Crystal record: Ga6Te3Se5 (Pm)

Ga6Te3Se5 was modelled from In3Te4 (R-3m) by replacing 62.5% of the Te by Se in an ordered pattern, then replacing In by Ga.

Structure relaxed by r2SCAN+D3(BJ) in the program VASP. Relaxed separately: rev-vdW-DF2 (Quantum ESPRESSO) and BEEF-vdW (VASP).

Computing times, on virtual CPUs of a shared Intel Xeon server
Method | k-points | One run
r2SCAN+D3(BJ) (VASP) | 8×5×3 | not given
r2SCAN+D3(BJ) (GPAW) | 8×5×3 | 4.4 min on 8 CPUs
rev-vdW-DF2 (Quantum ESPRESSO) | 8×5×3 | not given
BEEF-vdW (VASP) | 8×5×3 | not given
One run is the wall time to compute the 14-atom cell from scratch, at fixed geometry with those k-points, plus any analysis of its bands, orbitals and charges, which differs between methods.

An atom moved by 1.0 Å as the cell relaxed, so its bonds may not be those that it was built with. BEEF-vdW is a GGA with nonlocal correlation for dispersion forces, fitted with surface chemistry in mind. The density of states is a broadened average over interpolated bands, and can be 20% or more from the value at the Fermi level itself.

data_Ga6Te3Se5
_symmetry_space_group_name_H-M 'Pm'
_symmetry_Int_Tables_number 6
_cell_length_a 6.878
_cell_length_b 3.881
_cell_length_c 13.002
_cell_angle_alpha 90
_cell_angle_beta 93.17
_cell_angle_gamma 90
loop_
_atom_site_label
_atom_site_fract_x
_atom_site_fract_y
_atom_site_fract_z
Ga1 0.9284 0 0.9911
Ga2 0.4024 0.5 0.997
Ga3 0.0866 0.5 0.7342
Ga4 0.6124 0 0.7172
Ga5 0.0513 0.5 0.288
Ga6 0.539 0 0.2867
Se1 0.9254 0 0.6351
Te1 0.407 0.5 0.6215
Se2 0.2236 0 0.3673
Te2 0.7251 0.5 0.3867
Se3 0.5719 0 0.1077
Se4 0.0738 0.5 0.1064
Se5 0.2279 0 0.8852
Te3 0.7254 0.5 0.8761

Property | Method and value
Formation energy (eV/atom) | r2SCAN+D3(BJ) gives −0.454, rev-vdW-DF2 gives −0.370, BEEF-vdW gives −0.380
Volume per atom (Å³) | r2SCAN+D3(BJ) gives 24.75, rev-vdW-DF2 gives 25.13, BEEF-vdW gives 27.15
Density of states within 0.4 eV of E_F (states/eV per atom) | r2SCAN+D3(BJ) gives 0.17, rev-vdW-DF2 gives 0.21, BEEF-vdW gives 0.22

It has no band gap in r2SCAN+D3(BJ), and the states at the Fermi level are mainly Ga s and Se p.